Relaxed structures: SrMg2Rh

Films of SrMg2Rh with (11-20) faces were cut to different thicknesses. Each has the bulk's composition, and bare surfaces. Indices refer to the conventional cell of the ordered crystal (R3m). The in-plane lattice was held at the bulk's, and all atoms relaxed.

The (11-20) surface of SrMg2Rh (R3m), 4.6 Å film, relaxed in r2SCAN:
8
Lattice="7.7615 -0.0866 0 -2.2332 5.8357 0 0 0 15.2946" pbc="T T F"
Mg 6.2 2.382 6.08
Mg 1.171 5.338 6.082
Rh 5.001 0.734 7.633
Sr 2.819 2.755 7.625
Rh 0.004 3.696 7.661
Sr -2.178 5.716 7.669
Mg 6.168 2.377 9.213
Mg 1.203 5.344 9.214

The (11-20) surface of SrMg2Rh (R3m), 4.6 Å film, relaxed in PBEsol:
8
Lattice="7.6475 -0.0098 0 -2.1438 5.7334 0 0 0 15.2946" pbc="T T F"
Mg 6.177 2.416 6.067
Mg 1.08 5.263 6.08
Sr 2.872 2.817 7.506
Rh 4.951 0.707 7.561
Rh 0.055 3.578 7.734
Sr -2.024 5.689 7.789
Mg 5.976 2.392 9.215
Mg 1.281 5.288 9.228

The (11-20) surface of SrMg2Rh (R3m), 6.9 Å film, relaxed in r2SCAN:
12
Lattice="7.7615 -0.0866 0 -2.2332 5.8357 0 0 0 17.5892" pbc="T T F"
Sr 3.221 3.116 6.054
Mg -0.862 2.482 6.489
Mg 0.371 5.326 6.575
Rh 4.984 0.585 6.678
Sr 7.673 -0.058 8.795
Mg 5.094 2.072 8.795
Rh -0.235 3.694 8.795
Mg 2.092 5.079 8.795
Rh 4.984 0.585 10.911
Mg 0.371 5.326 11.015
Mg -0.862 2.482 11.1
Sr 3.221 3.116 11.535

The (11-20) surface of SrMg2Rh (R3m), 6.9 Å film, relaxed in PBEsol:
12
Lattice="7.6475 -0.0098 0 -2.1438 5.7334 0 0 0 17.5892" pbc="T T F"
Sr 3.332 3.235 5.921
Mg -0.795 2.414 6.521
Rh 4.978 0.542 6.715
Mg 0.379 5.387 6.707
Mg 4.84 2.054 8.795
Rh -0.29 3.669 8.795
Mg 2.169 4.764 8.795
Sr 5.292 5.722 8.795
Rh 4.978 0.542 10.874
Mg 0.379 5.387 10.883
Mg -0.795 2.414 11.068
Sr 3.332 3.235 11.668

The (11-20) surface of SrMg2Rh (R3m), 9.2 Å film, relaxed in r2SCAN:
16
Lattice="7.7615 -0.0866 0 -2.2332 5.8357 0 0 0 19.8838" pbc="T T F"
Mg -0.939 2.547 6.377
Sr 3 3.002 6.409
Mg 0.462 5.279 6.506
Rh 4.992 0.643 6.772
Sr 0.005 0.007 8.593
Rh 0.002 3.617 8.586
Mg 5.27 2.162 8.856
Mg 2.069 5.337 8.926
Mg -0.695 2.462 10.957
Mg 0.272 5.124 11.028
Rh 4.999 0.656 11.298
Sr 2.769 2.882 11.291
Rh -0.005 3.604 13.112
Mg 5.459 2.318 13.378
Sr 0.235 0.127 13.475
Mg 1.825 5.421 13.507

The (11-20) surface of SrMg2Rh (R3m), 9.2 Å film, relaxed in PBEsol:
16
Lattice="7.6475 -0.0098 0 -2.1438 5.7334 0 0 0 19.8838" pbc="T T F"
Mg -0.858 2.463 6.375
Sr 3.006 3.033 6.399
Mg 0.46 5.255 6.522
Rh 4.938 0.663 6.778
Rh 0.048 3.548 8.597
Sr 5.491 5.719 8.619
Mg 5.186 2.204 8.855
Mg 2.095 5.265 8.933
Mg -0.657 2.403 10.951
Mg 0.291 5.076 11.029
Rh 4.943 0.676 11.287
Sr 2.74 2.857 11.265
Rh 0.043 3.535 13.106
Mg 5.356 2.383 13.362
Sr 0.254 0.171 13.484
Mg 1.894 5.325 13.508

The (11-20) surface of SrMg2Rh (R3m), 11.5 Å film, relaxed in r2SCAN:
20
Lattice="7.7615 -0.0866 0 -2.2332 5.8357 0 0 0 22.1784" pbc="T T F"
Sr 3.095 3.102 6.334
Mg -0.8 2.426 6.417
Mg 0.367 5.335 6.521
Rh 4.965 0.662 6.735
Rh -0.029 3.633 8.673
Mg 5.337 2.176 8.814
Sr 5.498 5.742 8.778
Mg 1.986 5.361 8.862
Rh 5.068 0.629 11.089
Mg -0.762 2.568 11.089
Sr 2.754 2.788 11.089
Mg 0.309 5.125 11.089
Mg 1.986 5.361 13.317
Mg 5.337 2.176 13.364
Sr 5.498 5.742 13.4
Rh -0.029 3.633 13.505
Rh 4.965 0.662 15.443
Mg 0.367 5.335 15.658
Mg -0.8 2.426 15.761
Sr 3.095 3.102 15.844

The (11-20) surface of SrMg2Rh (R3m), 11.5 Å film, relaxed in PBEsol:
20
Lattice="7.6475 -0.0098 0 -2.1438 5.7334 0 0 0 22.1784" pbc="T T F"
Sr 3.14 3.164 6.281
Mg -0.684 2.32 6.44
Mg 0.354 5.332 6.566
Rh 4.915 0.681 6.733
Rh -0.007 3.575 8.7
Mg 5.229 2.214 8.802
Sr 5.446 5.709 8.85
Mg 2.036 5.257 8.859
Rh 5.016 0.639 11.089
Mg -0.775 2.553 11.089
Sr 2.713 2.748 11.089
Mg 0.355 5.075 11.089
Mg 2.036 5.257 13.319
Sr 5.446 5.709 13.329
Mg 5.229 2.214 13.376
Rh -0.007 3.575 13.478
Rh 4.915 0.681 15.445
Mg 0.354 5.332 15.613
Mg -0.684 2.32 15.738
Sr 3.14 3.164 15.897
